B3Al2As5 (C2)

B3Al2As5 was derived from Ga3Al2Sb5 (C2; itself made from GaSb by substitution) by replacing Ga by B, then replacing Sb by As.

How was it computed?
Structure relaxed by PBE in the program VASP. Also run on that structure: the hybrid HSE06@PBE (GPAW). Relaxed separately: the machine-learned potential MACE-MPA-0.

Computing times, on virtual CPUs of a shared server
Method | k-points | One run
PBE (VASP) | 5×5×4 | not given
r2SCAN (GPAW) | 5×5×4 | 3.1 min on 6 CPUs
HSE06@PBE (GPAW) | 3×3×2 | 55 s on 2 CPUs
MACE-MPA-0 | n/a | under 1 s on 1 CPU
One run is the wall time to compute the 10-atom cell from scratch, at fixed geometry with those k-points, plus any analysis of its bands, orbitals and charges, which differs between methods.

The HSE06@PBE k-mesh misses a band edge, which was reached by a step of 0.24 eV along the PBE bands. The hardness isn't simulated, but is estimated as 0.151 times the shear modulus, by Teter's empirical rule. In tests on known covalent crystals, that was typically within 20% of the measured hardness, and at times 50% off. It leaves out the hardening of real samples by alloying, dopants and other defects.

What does the calculation predict?
Property | PBE | HSE06@PBE | MACE-MPA-0
Band gap (eV) | 0.99 | 1.62 | n/a
Formation energy (eV/atom) | −0.063 | n/a | −0.003
Volume per atom (Å³) | 17.41 | n/a | 17.33
Mean static permittivity | 11.9 | n/a | n/a
Bulk modulus (GPa) | 97 | n/a | 83
Vickers hardness estimate (GPa) | 10.7 | n/a | 6.3

In PBE the gap is indirect; the valence edge is mainly As p and B p.

What is known of its stability?
At 0 K, PBE finds no imaginary vibration at the zone centre.

Where are the atoms?
The crystal is monoclinic, C2 (No. 5), with a = 11.402 Å, b = 5.211 Å, c = 8.104 Å, β = 133.7°. Its sites are Al 4c (0.1969, 0.000, 0.603); B 2a (0, 0.006, 0), 4c (0.1106, 0.500, 0.817); As 4c (0.1887, 0.779, 0.071), 4c (0.0696, 0.253, 0.261), 2b (0, 0.680, 1/2).